Relaxed structures: HfMoN2

Superlattices of HfMoN2 and HfMoC2 were built with (0001) interfaces. Each has n planes of N and then n of C, and n was varied. Each stands free: its atoms and lattice relaxed, so the two kinds of layer share one in-plane lattice. The two pure crystals are given unstrained, in the same structure.

HfMoCN (P3m1), 1 + 1 superlattice, unstable to distortion according to a learned potential, relaxed in PBE:
{"group": "P3m1", "cell": {"a": 3.065, "c": 5.674}, "sites": [["C", "1a", 0, 0, 0.2651], ["Hf", "1b", "1/3", "2/3", 0.9959], ["Mo", "1b", "1/3", "2/3", 0.4928], ["N", "1c", "2/3", "1/3", 0.7462]]}

HfMoCN (P3m1), 3 + 3 superlattice, unstable to distortion according to a learned potential, relaxed in PBE:
{"group": "P3m1", "cell": {"a": 3.067, "c": 17.004}, "sites": [["C", "1a", 0, 0, 0.089], ["C", "1a", 0, 0, 0.4212], ["C", "1c", "2/3", "1/3", 0.2445], ["Hf", "1b", "1/3", "2/3", 0], ["Hf", "1b", "1/3", "2/3", 0.3324], ["Hf", "1b", "1/3", "2/3", 0.6663], ["Mo", "1b", "1/3", "2/3", 0.1667], ["Mo", "1b", "1/3", "2/3", 0.4971], ["Mo", "1b", "1/3", "2/3", 0.8336], ["N", "1a", 0, 0, 0.7509], ["N", "1c", "2/3", "1/3", 0.5839], ["N", "1c", "2/3", "1/3", 0.9146]]}

HfMoCN (P-3m1), 4 + 4 superlattice, unstable to distortion according to a learned potential, relaxed in PBE:
{"group": "P-3m1", "cell": {"a": 3.06, "c": 22.718}, "sites": [["C", "2d", "1/3", "2/3", 0.1826], ["C", "2d", "1/3", "2/3", 0.934], ["Hf", "1a", 0, 0, 0], ["Hf", "1b", 0, 0, 0.5], ["Hf", "2c", 0, 0, 0.2495], ["Mo", "2c", 0, 0, 0.1244], ["Mo", "2c", 0, 0, 0.3743], ["N", "2d", "1/3", "2/3", 0.4366], ["N", "2d", "1/3", "2/3", 0.6862]]}

HfMoC2 (P-3m1), relaxed in PBE:
{"group": "P-3m1", "cell": {"a": 3.155, "c": 5.544}, "sites": [["C", "2d", "1/3", "2/3", 0.7359], ["Hf", "1a", 0, 0, 0], ["Mo", "1b", 0, 0, 0.5]]}
